Monoclinic Pt3Hg3Sn2 from first principles

Pt3Hg3Sn2 was modelled from Pt3Cd3Sn2 (Pm; itself made from Ag3Sn by substitution) by replacing Cd by Hg.

The geometry is from PBEsol (VASP, 450 eV cutoff) under symmetry constraints. Values from the machine-learned potential PET-OMat-S follow a separate relaxation.

Computing times, on virtual CPUs of a shared server
Method | k-points | One run
PBEsol (VASP) | 7×9×6 | 3 min on 2 CPUs
PET-OMat-S | n/a | under 1 s on 1 CPU
One run is the wall time to compute the 8-atom cell from scratch, at fixed geometry with those k-points, plus any analysis of its bands, orbitals and charges, which differs between methods.

The density of states is a broadened average over interpolated bands, and can be 20% or more from the value at the Fermi level itself. The k-mesh alone can make changes of about 3% in the density of states, so its trend here is hardly resolved.

Monoclinic, Pm (No. 6), with a = 6.027 Å, b = 3.950 Å, c = 6.725 Å, β = 93.4°
Hg 1a (0.731, 0, 0.564), 1a (0.178, 0, 0.711), 1b (0.976, 1/2, 0.944)
Sn 1a (0.492, 0, 0.072), 1b (0.314, 1/2, 0.407)
Pt 1b (0.516, 1/2, 0.785), 1a (0.072, 0, 0.254), 1b (0.721, 1/2, 0.264)

Formation energy (eV/atom): PBEsol gives −0.182, PET-OMat-S gives −0.131
Volume per atom (Å³): PBEsol gives 19.98, PET-OMat-S gives 21.18
Bulk modulus (GPa): PET-OMat-S gives 78
Density of states at E_F (states/eV per atom): PBEsol gives 0.34

It has no band gap in PBEsol.

At 0 K, PET-OMat-S finds no imaginary vibration in a supercell of 64 atoms.